Crystal record: Tl2BaPtO4 (I-4m2)

Tl2BaPtO4 was derived from K2BaPtO4 (I-4m2) by replacing K by Tl.

Method
The geometry is from r2SCAN (our DFT code, 500 eV cutoff) under symmetry constraints. Values from the hybrid HSE03 (our DFT code), PBEsol (our DFT code) and the machine-learned potential MACE-MPA-0 follow a separate relaxation.

Computing times, on virtual CPUs of a shared AMD EPYC server
Method | k-points | One run
r2SCAN (our DFT code) | 9×9×9 | 1.9 min on 1 CPU
PBEsol (our DFT code) | 9×9×9 | 75 s on 1 CPU
OFR2 (VASP) | 9×9×9 | not given
r2SCAN+D3(BJ)-ATM (our DFT code) | 9×9×9 | 2.1 min on 2 CPUs
HSE03 (our DFT code) | 7×7×7 | 73 s on 6 CPUs
HSE06 (our DFT code) | 7×7×7 | 81 s on 6 CPUs
MACE-MPA-0 | n/a | under 1 s on 1 CPU
One run is the wall time to compute the 8-atom cell from scratch, at fixed geometry with those k-points, plus any analysis of its bands, orbitals and charges, which differs between methods.

A machine-learned potential finds that this structure, once disturbed, distorts and gains at least 23 meV per atom. HSE03 tends to make a metal's bands too wide and its moments too large, so a GGA is often nearer to measurement. HSE03 is the screened hybrid HSE with about the range that was first printed for it, which is shorter than HSE06's. The density of states is a broadened average over interpolated bands, and can be 20% or more from the value at the Fermi level itself.

Structure
data_Tl2BaPtO4
_symmetry_space_group_name_H-M 'I-4m2'
_symmetry_Int_Tables_number 119
_cell_length_a 6.4
_cell_length_b 6.4
_cell_length_c 6.916
_cell_angle_alpha 90
_cell_angle_beta 90
_cell_angle_gamma 90
loop_
_atom_site_label
_atom_site_fract_x
_atom_site_fract_y
_atom_site_fract_z
O1 0.2142 0.2858 0.25
Tl1 0 0 0
Tl2 0.5 0 0.25
Ba1 0 0 0.5
Pt1 0 0.5 0.25

Properties
Formation energy (eV/atom): r2SCAN gives −1.139, PBEsol gives −1.063, MACE-MPA-0 gives −1.164
Volume per atom (Å³): r2SCAN gives 17.71, HSE03 gives 17.86, PBEsol gives 17.18, MACE-MPA-0 gives 18.94
Density of states at E_F (states/eV per atom): r2SCAN gives 1.15, HSE03 gives 0.21, PBEsol gives 1.18
Highest phonon at Γ (cm⁻¹): r2SCAN gives 634, HSE03 gives 653, PBEsol gives 611, MACE-MPA-0 gives 502

It has no band gap in r2SCAN, and the states at the Fermi level are mainly O p and Pt d. It has none in HSE03 either.

Stability
At 0 K, r2SCAN finds it unstable, with imaginary vibration at the zone centre (down to 110i cm⁻¹).